Relaxed structures: Ti2AlC

In Ti2AlC, every Ti atom was replaced by Zr or Ta. Each began in the structure of Ti2AlC, and the atoms and the lattice relaxed within its symmetry.

Zr2AlC (P63/mmc), relaxed in SCAN (VASP):
{"group": "P6_3/mmc", "cell": {"a": 3.315, "c": 14.569}, "sites": [["Al", "2c", "1/3", "2/3", 0.25], ["C", "2a", 0, 0, 0], ["Zr", "4f", "1/3", "2/3", 0.5865]]}

Zr2AlC (P63/mmc), relaxed in rMS-RPBEl (VASP):
{"group": "P6_3/mmc", "cell": {"a": 3.321, "c": 14.654}, "sites": [["Al", "2c", "1/3", "2/3", 0.25], ["C", "2a", 0, 0, 0], ["Zr", "4f", "1/3", "2/3", 0.5861]]}

Zr2AlC (P63/mmc), relaxed in HISS (our DFT code):
{"group": "P6_3/mmc", "cell": {"a": 3.303, "c": 14.534}, "sites": [["Al", "2c", "1/3", "2/3", 0.25], ["C", "2a", 0, 0, 0], ["Zr", "4f", "1/3", "2/3", 0.5863]]}

Ta2AlC (P63/mmc), relaxed in LDA (GPAW):
{"group": "P6_3/mmc", "cell": {"a": 3.049, "c": 13.747}, "sites": [["Al", "2c", "1/3", "2/3", 0.25], ["C", "2a", 0, 0, 0], ["Ta", "4f", "1/3", "2/3", 0.59]]}

Ta2AlC (P63/mmc), relaxed in rMS-RPBEl (VASP):
{"group": "P6_3/mmc", "cell": {"a": 3.079, "c": 13.948}, "sites": [["Al", "2c", "1/3", "2/3", 0.25], ["C", "2a", 0, 0, 0], ["Ta", "4f", "1/3", "2/3", 0.5897]]}

Zr2AlC (P63/mmc), held on the lattice of Ti2AlC, relaxed in PBEsol (our DFT code):
{"group": "P6_3/mmc", "cell": {"a": 3.038, "c": 13.635}, "sites": [["Al", "2c", "1/3", "2/3", 0.25], ["C", "2a", 0, 0, 0], ["Zr", "4f", "1/3", "2/3", 0.5931]]}

Zr2AlC (P63/mmc), held on the lattice of Ti2AlC, relaxed in SCAN (VASP):
{"group": "P6_3/mmc", "cell": {"a": 3.058, "c": 13.67}, "sites": [["Al", "2c", "1/3", "2/3", 0.25], ["C", "2a", 0, 0, 0], ["Zr", "4f", "1/3", "2/3", 0.5932]]}

Zr2AlC (P63/mmc), held on the lattice of Ti2AlC, relaxed in rMS-RPBEl (VASP):
{"group": "P6_3/mmc", "cell": {"a": 3.072, "c": 13.752}, "sites": [["Al", "2c", "1/3", "2/3", 0.25], ["C", "2a", 0, 0, 0], ["Zr", "4f", "1/3", "2/3", 0.5926]]}

Zr2AlC (P63/mmc), held on the lattice of Ti2AlC, relaxed in HISS (our DFT code):
{"group": "P6_3/mmc", "cell": {"a": 3.031, "c": 13.613}, "sites": [["Al", "2c", "1/3", "2/3", 0.25], ["C", "2a", 0, 0, 0], ["Zr", "4f", "1/3", "2/3", 0.5925]]}

Zr2AlC (P63/mmc), held on the lattice of Ti2AlC, relaxed in HSE06 (our DFT code):
{"group": "P6_3/mmc", "cell": {"a": 3.044, "c": 13.649}, "sites": [["Al", "2c", "1/3", "2/3", 0.25], ["C", "2a", 0, 0, 0], ["Zr", "4f", "1/3", "2/3", 0.5924]]}
